Monoclinic TaPtS2Se2 from first principles

The starting structure is that of PtSe2 (P-3m1), with half of the Pt replaced by Ta and half of the Se replaced by S in one ordered arrangement.

r2SCAN+D3(BJ): meta-GGA DFT (VASP), gave the structure
HSE06+D3(BJ): hybrid DFT (VASP), at the r2SCAN+D3(BJ) geometry
rev-vdW-DF2: plane-wave DFT (VASP), relaxed for itself

Computing times, on virtual CPUs of a shared Intel Xeon server
Method | k-points | One run
r2SCAN+D3(BJ) (VASP) | 6×10×6 | not given
r2SCAN+D3(BJ) (GPAW) | 6×10×6 | 2.8 min on 8 CPUs
rev-vdW-DF2 (VASP) | 6×10×6 | not given
OFR2 (VASP) | 6×10×6 | not given
r2SCAN+rVV10 (VASP) | 6×10×6 | not given
HSE06+D3(BJ) (VASP) | 6×10×6 | not given
One run is the wall time to compute the 6-atom cell from scratch, at fixed geometry with those k-points, plus any analysis of its bands, orbitals and charges, which differs between methods. HSE06+D3(BJ) (VASP) takes its exact exchange from every second k-point along each axis.

A machine-learned potential finds that this structure, once disturbed, distorts and gains at least 79 meV per atom. The formation energy's elemental references include the S8 molecule. HSE06+D3(BJ) tends to make a metal's bands too wide and its moments too large, so a GGA is often nearer to measurement. The density of states is a broadened average over interpolated bands, and can be 20% or more from the value at the Fermi level itself.

The crystal is monoclinic (P2/m). Its primitive cell in POSCAR format:
TaPtS2Se2
1.0
5.7934 0 0.0227
0 3.5791 0
0.0264 0 6.0968
S Se Ta Pt
2 2 1 1
Direct
0.2237 0.5 0.836
0.7763 0.5 0.164
0.7284 0 0.6722
0.2716 0 0.3278
0 0.5 0.5
0 0 0

Property | r2SCAN+D3(BJ) | HSE06+D3(BJ) | rev-vdW-DF2
Formation energy (eV/atom) | −0.648 | n/a | −0.575
Volume per atom (Å³) | 21.07 | n/a | 20.90
Density of states at E_F (states/eV per atom) | 0.51 | 0.32 | 0.55

It has no band gap in r2SCAN+D3(BJ), and the states at the Fermi level are mainly Ta d and Pt d. It has none in HSE06+D3(BJ) either.